Crystal record: Pb3ZrNb2O9 (Cmmm)

This crystal was modelled from Pb3ZrTi2O9 (Cmmm; itself made from PbTiO3 by substitution) by replacing Ti by Nb.

How was it computed?
The geometry is from r2SCAN (500 eV cutoff) under symmetry constraints. Values from the machine-learned potential SevenNet-0 follow a separate relaxation.

Computing times, on virtual CPUs of a shared Intel Xeon (Granite Rapids) server
Method | k-points | One run
r2SCAN | 6×6×8 | 2.7 min on 2 CPUs
HSE06 | 4×4×5 | 1.7 min on 8 CPUs
SevenNet-0 | n/a | under 1 s on 1 CPU
One run is the wall time to compute the 15-atom cell from scratch, at fixed geometry with those k-points, plus any analysis of its bands, orbitals and charges, which differs between methods.

A machine-learned potential finds that this structure, once disturbed, distorts and gains at least 7 meV per atom. The density of states is a broadened average over interpolated bands, and can be 20% or more from the value at the Fermi level itself.

Where are the atoms?
{"space_group": "Cmmm (No. 65)", "abc_angstrom": [5.806, 17.306, 4.092], "angles": [90, 90, 90], "sites": [["O", "2b", 0, 0.5, 0], ["O", "8q", 0.2462, 0.0862, 0.5], ["O", "4i", 0, 0.1686, 0], ["O", "4f", 0.25, 0.25, 0.5], ["Nb", "4j", 0, 0.1696, 0.5], ["Zr", "2c", 0, 0.5, 0.5], ["Pb", "4i", 0, 0.3353, 0], ["Pb", "2a", 0, 0, 0]]}

What does the calculation predict?
Property | Method and value
Formation energy (eV/atom) | r2SCAN gives −2.327, SevenNet-0 gives −2.100
Volume per atom (Å³) | r2SCAN gives 13.71, SevenNet-0 gives 14.25
Density of states within 0.4 eV of E_F (states/eV per atom) | r2SCAN gives 0.31

It has no band gap in r2SCAN, and the states at the Fermi level are mainly Nb d and Pb p.

What is known of its stability?
At 0 K, SevenNet-0 finds it unstable, with imaginary vibration at the zone centre (down to 96i cm⁻¹).